Trigonal Al3B3N3SbP2 from first principles

Al3B3N3SbP2 was derived from AlBNP (P3m1; itself made from BN by substitution) by replacing 33.3% of the P by Sb in an ordered pattern.

VASP relaxed the cell in r2SCAN, with PBE PAW potentials (B, N, Al, P, Sb), a 520 eV cutoff, Gaussian smearing of 0.1 eV. That geometry also served for G0W0@PBEsol (VASP). A copy was also relaxed with PBEsol (GPAW).

Computing times, on virtual CPUs of a shared AMD EPYC server
Method | k-points | One run
r2SCAN (VASP) | 6×6×6 | not given
r2SCAN (GPAW) | 6×6×6 | 7.4 min on 8 CPUs
PBEsol (GPAW) | 6×6×6 | 2.6 min on 2 CPUs
r2SCAN+SOC (VASP) | 6×6×6 | not given
HSE06 (VASP) | 6×6×6 | not given
DD-RSH-CAM (VASP) | 3×4×4 | not given
G0W0@PBEsol (VASP) | 3×3×3 | not given
evGW0@r2SCAN (VASP) | 3×3×3 | not given
RPA@r2SCAN (VASP) | n/a | not given
One run is the wall time to compute the 12-atom cell from scratch, at fixed geometry with those k-points, plus any analysis of its bands, orbitals and charges, which differs between methods. HSE06 (VASP) takes its exact exchange from every second k-point along each axis. One run of DD-RSH-CAM (VASP) leaves out the run for its permittivity. The RPA's time for a cell covers about twenty starts of its program, on the primitive cell and several k-meshes, which count as one run.

The G0W0@PBEsol gap is rough, as its basis and k-mesh aren't fully converged. Spin-orbit coupling is left out of the properties listed below, though the crystal holds Sb. The formation energy's elemental references include orthorhombic P.

The crystal is trigonal (P31m). Its primitive cell in extended XYZ format, in Å:
12
Lattice="0 0 -5.4516 0 -5.599 0 -4.8489 2.7995 0" pbc="T T T"
B 0 -2.04 -3.035
B -3.082 -1.779 -3.035
B -1.767 1.02 -3.035
N 0 -1.925 -4.638
N -3.182 -1.837 -4.638
N -1.667 0.962 -4.638
Al 0 0 -4.908
Al -3.233 0 -5.241
Al -1.616 -2.8 -5.241
Sb 0 0 -2.051
P -3.233 0 -2.259
P -1.616 -2.8 -2.259

Band gap (eV): r2SCAN gives 0.88, G0W0@PBEsol gives 1.42, PBEsol gives 0.52
Formation energy (eV/atom): r2SCAN gives −0.691, PBEsol gives −0.604
Volume per atom (Å³): r2SCAN gives 12.33, PBEsol gives 12.31
Harmonic-mean electron mass (m_e): r2SCAN gives 0.279, PBEsol gives 0.285

In r2SCAN the gap is direct in this ordered cell; the conduction edge is mainly N s and Al s. The self-consistent evGW0@r2SCAN in the program VASP gives a band gap of 1.67 eV.

At 0 K, the machine-learned potential MACE-MPA-0 finds no imaginary vibration at the zone centre. The RPA's numerical error is about 5 meV per atom in a crystal with a clear gap and 15 in one without, or at times three times that, so it doesn't resolve smaller differences. In RPA@r2SCAN (VASP), at the r2SCAN geometry, this crystal's formation energy from the elements is −0.687 eV/atom, and its energy of mixing from AlBNP and AlBNSb in the P3m1 structure is 2.6 meV/atom.